Relaxed structures: YRh2Sn

In YRh2Sn, one Sn atom in 8 was replaced by Al, Ga or In. All runs used one cell of 32 atoms, in which the atoms and the lattice relaxed.

YRh2Sn (I4/mmm), relaxed in PBEsol:
{"group": "I4/mmm", "cell": {"a": 4.451, "c": 7.106}, "sites": [["Rh", "4d", 0, 0.5, 0.25], ["Sn", "2b", 0, 0, 0.5], ["Y", "2a", 0, 0, 0]]}

YRh2Sn (I4/mmm), relaxed in r2SCAN+SOC:
{"group": "I4/mmm", "cell": {"a": 4.492, "c": 7.135}, "sites": [["Rh", "4d", 0, 0.5, 0.25], ["Sn", "2b", 0, 0, 0.5], ["Y", "2a", 0, 0, 0]]}

Al substituting for Sn in YRh2Sn (I4/mmm), 1 in 8, relaxed in r2SCAN:
{"group": "I4/mmm", "cell": {"a": 9.001, "c": 14.086}, "sites": [["Al", "2b", 0, 0, 0.5], ["Rh", "16n", 0, 0.2461, 0.3782], ["Rh", "16n", 0, 0.25, 0.1257], ["Sn", "2a", 0, 0, 0], ["Sn", "4c", 0, 0.5, 0], ["Sn", "8f", 0.25, 0.25, 0.25], ["Y", "4d", 0, 0.5, 0.25], ["Y", "4e", 0, 0, 0.2518], ["Y", "8h", 0.2491, 0.2491, 0.5]]}

Al substituting for Sn in YRh2Sn (I4/mmm), 1 in 8, relaxed in PBEsol:
{"group": "I4/mmm", "cell": {"a": 8.919, "c": 14.031}, "sites": [["Al", "2b", 0, 0, 0.5], ["Rh", "16n", 0, 0.2462, 0.3779], ["Rh", "16n", 0, 0.25, 0.1255], ["Sn", "2a", 0, 0, 0], ["Sn", "4c", 0, 0.5, 0], ["Sn", "8f", 0.25, 0.25, 0.25], ["Y", "4d", 0, 0.5, 0.25], ["Y", "4e", 0, 0, 0.2515], ["Y", "8h", 0.249, 0.249, 0.5]]}

Al substituting for Sn in YRh2Sn (I4/mmm), 1 in 8, relaxed in r2SCAN+SOC:
{"group": "I4/mmm", "cell": {"a": 9.001, "c": 14.082}, "sites": [["Al", "2b", 0, 0, 0.5], ["Rh", "16n", 0, 0.2461, 0.3782], ["Rh", "16n", 0, 0.2499, 0.1258], ["Sn", "2a", 0, 0, 0], ["Sn", "4c", 0, 0.5, 0], ["Sn", "8f", 0.25, 0.25, 0.25], ["Y", "4d", 0, 0.5, 0.25], ["Y", "4e", 0, 0, 0.2519], ["Y", "8h", 0.2492, 0.2492, 0.5]]}

Ga substituting for Sn in YRh2Sn (I4/mmm), 1 in 8, relaxed in r2SCAN:
{"group": "I4/mmm", "cell": {"a": 8.984, "c": 14.133}, "sites": [["Ga", "2b", 0, 0, 0.5], ["Rh", "16n", 0, 0.2475, 0.3759], ["Rh", "16n", 0, 0.2502, 0.1243], ["Sn", "2a", 0, 0, 0], ["Sn", "4c", 0, 0.5, 0], ["Sn", "8f", 0.25, 0.25, 0.25], ["Y", "4d", 0, 0.5, 0.25], ["Y", "4e", 0, 0, 0.2505], ["Y", "8h", 0.2467, 0.2467, 0.5]]}

Ga substituting for Sn in YRh2Sn (I4/mmm), 1 in 8, relaxed in PBEsol:
{"group": "I4/mmm", "cell": {"a": 8.902, "c": 14.075}, "sites": [["Ga", "2b", 0, 0, 0.5], ["Rh", "16n", 0, 0.2473, 0.376], ["Rh", "16n", 0, 0.2502, 0.1244], ["Sn", "2a", 0, 0, 0], ["Sn", "4c", 0, 0.5, 0], ["Sn", "8f", 0.25, 0.25, 0.25], ["Y", "4d", 0, 0.5, 0.25], ["Y", "4e", 0, 0, 0.2504], ["Y", "8h", 0.2468, 0.2468, 0.5]]}

Ga substituting for Sn in YRh2Sn (I4/mmm), 1 in 8, relaxed in r2SCAN+SOC:
{"group": "I4/mmm", "cell": {"a": 8.985, "c": 14.128}, "sites": [["Ga", "2b", 0, 0, 0.5], ["Rh", "16n", 0, 0.2475, 0.3759], ["Rh", "16n", 0, 0.2502, 0.1243], ["Sn", "2a", 0, 0, 0], ["Sn", "4c", 0, 0.5, 0], ["Sn", "8f", 0.25, 0.25, 0.25], ["Y", "4d", 0, 0.5, 0.25], ["Y", "4e", 0, 0, 0.2506], ["Y", "8h", 0.2467, 0.2467, 0.5]]}

In substituting for Sn in YRh2Sn (I4/mmm), 1 in 8, relaxed in r2SCAN:
{"group": "I4/mmm", "cell": {"a": 9.021, "c": 14.155}, "sites": [["In", "2b", 0, 0, 0.5], ["Rh", "16n", 0, 0.2495, 0.1248], ["Rh", "16n", 0, 0.252, 0.3741], ["Sn", "2a", 0, 0, 0], ["Sn", "4c", 0, 0.5, 0], ["Sn", "8f", 0.25, 0.25, 0.25], ["Y", "4d", 0, 0.5, 0.25], ["Y", "4e", 0, 0, 0.2507], ["Y", "8h", 0.249, 0.249, 0.5]]}

In substituting for Sn in YRh2Sn (I4/mmm), 1 in 8, relaxed in PBEsol:
{"group": "I4/mmm", "cell": {"a": 8.938, "c": 14.096}, "sites": [["In", "2b", 0, 0, 0.5], ["Rh", "16n", 0, 0.2495, 0.1248], ["Rh", "16n", 0, 0.2519, 0.3741], ["Sn", "2a", 0, 0, 0], ["Sn", "4c", 0, 0.5, 0], ["Sn", "8f", 0.25, 0.25, 0.25], ["Y", "4d", 0, 0.5, 0.25], ["Y", "4e", 0, 0, 0.2507], ["Y", "8h", 0.249, 0.249, 0.5]]}

In substituting for Sn in YRh2Sn (I4/mmm), 1 in 8, relaxed in r2SCAN+SOC:
{"group": "I4/mmm", "cell": {"a": 9.022, "c": 14.15}, "sites": [["In", "2b", 0, 0, 0.5], ["Rh", "16n", 0, 0.2495, 0.1248], ["Rh", "16n", 0, 0.252, 0.3741], ["Sn", "2a", 0, 0, 0], ["Sn", "4c", 0, 0.5, 0], ["Sn", "8f", 0.25, 0.25, 0.25], ["Y", "4d", 0, 0.5, 0.25], ["Y", "4e", 0, 0, 0.2507], ["Y", "8h", 0.2491, 0.2491, 0.5]]}
